Relaxed structures: BaAg2

Superlattices of BaAg2 and CaAg2 were built with (10-10) interfaces. Each has n planes of Ba and then n of Ca, and n was varied. Each stands free: its atoms and lattice relaxed, so the two kinds of layer share one in-plane lattice. The two pure crystals are given unstrained, in the same structure.

BaAg2 (P6/mmm), relaxed in PBEsol+D3(BJ) (GPAW):
{"group": "P6/mmm", "cell": {"a": 4.765, "c": 4.043}, "sites": [["Ag", "2d", "1/3", "2/3", 0.5], ["Ba", "1a", 0, 0, 0]]}

BaCaAg4 (Pmmm), 1 + 1 superlattice, unstable to distortion according to a learned potential, relaxed in PBEsol (VASP):
{"group": "Pmmm", "cell": {"a": 3.913, "b": 4.752, "c": 8.198}, "sites": [["Ag", "2s", 0.5, 0, 0.1615], ["Ag", "2t", 0.5, 0.5, 0.3257], ["Ba", "1c", 0, 0, 0.5], ["Ca", "1e", 0, 0.5, 0]]}

BaCaAg4 (Pmmm), 1 + 1 superlattice, unstable to distortion according to a learned potential, relaxed in PBEsol+D3(BJ) (GPAW) (doubtful: it relaxed to a cell whose proportions differ from the given one's by over 8%):
{"group": "Pmmm", "cell": {"a": 3.578, "b": 4.756, "c": 8.226}, "sites": [["Ag", "2s", 0.5, 0, 0.1601], ["Ag", "2t", 0.5, 0.5, 0.3235], ["Ba", "1c", 0, 0, 0.5], ["Ca", "1e", 0, 0.5, 0]]}

BaCaAg4 (Pmma), 2 + 2 superlattice, unstable to distortion according to a learned potential, relaxed in PBEsol (VASP):
{"group": "Pmma", "cell": {"a": 4.774, "b": 3.832, "c": 16.498}, "sites": [["Ag", "2f", 0.25, 0.5, 0.0369], ["Ag", "2f", 0.25, 0.5, 0.1989], ["Ag", "2f", 0.25, 0.5, 0.5451], ["Ag", "2f", 0.25, 0.5, 0.719], ["Ba", "2e", 0.25, 0, 0.3695], ["Ca", "2e", 0.25, 0, 0.8805]]}
